Relaxed structures: MgSiO3

One point defect at a time was put into MgSiO3: O vacancy (next to 2 Mg and 2 Si); Mg vacancy. The perfect cell has 40 atoms. Its lattice was held, and the atoms relaxed.

A neutral O vacancy (next to 2 Mg and 2 Si) in MgSiO3 (R32), 40-atom cell, relaxed in PBE (Quantum ESPRESSO):
{"group": "C2", "cell": {"a": 10.297, "b": 9.8, "c": 7.108, "beta": 93.91}, "sites": [["Mg", "4c", 0.1068, 0.501, 0.891], ["Mg", "4c", 0.1076, 0.9999, 0.8951], ["Mg", "4c", 0.1298, 0.2391, 0.6014], ["Mg", "4c", 0.1446, 0.7508, 0.6044], ["O", "2a", 0, 0.3266, 0], ["O", "2a", 0, 0.8261, 0], ["O", "2b", 0, 0.6355, 0.5], ["O", "4c", 0.0686, 0.4289, 0.6358], ["O", "4c", 0.069, 0.9354, 0.6366], ["O", "4c", 0.0849, 0.0898, 0.1743], ["O", "4c", 0.0872, 0.5873, 0.175], ["O", "4c", 0.1608, 0.8387, 0.3259], ["O", "4c", 0.162, 0.3368, 0.3248], ["O", "4c", 0.1814, 0.1821, 0.8611], ["O", "4c", 0.1827, 0.6827, 0.864], ["O", "4c", 0.2491, 0.5757, 0.5005], ["O", "4c", 0.2495, 0.3872, 0.9985], ["Si", "4c", 0.0976, 0.0012, 0.4018], ["Si", "4c", 0.0981, 0.499, 0.402], ["Si", "4c", 0.1518, 0.2514, 0.0967], ["Si", "4c", 0.1522, 0.7507, 0.1016]]}

A neutral Mg vacancy in MgSiO3 (R32), 40-atom cell, spin-polarized, relaxed in PBE (Quantum ESPRESSO):
{"group": "R3", "cell": {"a": 9.8, "c": 12.905}, "sites": [["Mg", "3a", 0, 0, 0.5797], ["Mg", "9b", 0.0026, 0.4992, 0.3937], ["Mg", "9b", 0.1665, 0.8326, 0.9418], ["O", "9b", 0, 0.817, 0.5028], ["O", "9b", 0.0007, 0.3224, 0.4993], ["O", "9b", 0.0009, 0.6392, 0.0024], ["O", "9b", 0.0063, 0.8418, 0.1685], ["O", "9b", 0.0341, 0.2074, 0.3322], ["O", "9b", 0.137, 0.0005, 0.001], ["O", "9b", 0.1653, 0.1592, 0.8339], ["O", "9b", 0.1703, 0.4713, 0.3327], ["Si", "3a", 0, 0, 0.0991], ["Si", "3a", 0, 0, 0.9016], ["Si", "9b", 0.0002, 0.5041, 0.9004], ["Si", "9b", 0.0046, 0.5078, 0.1002]]}
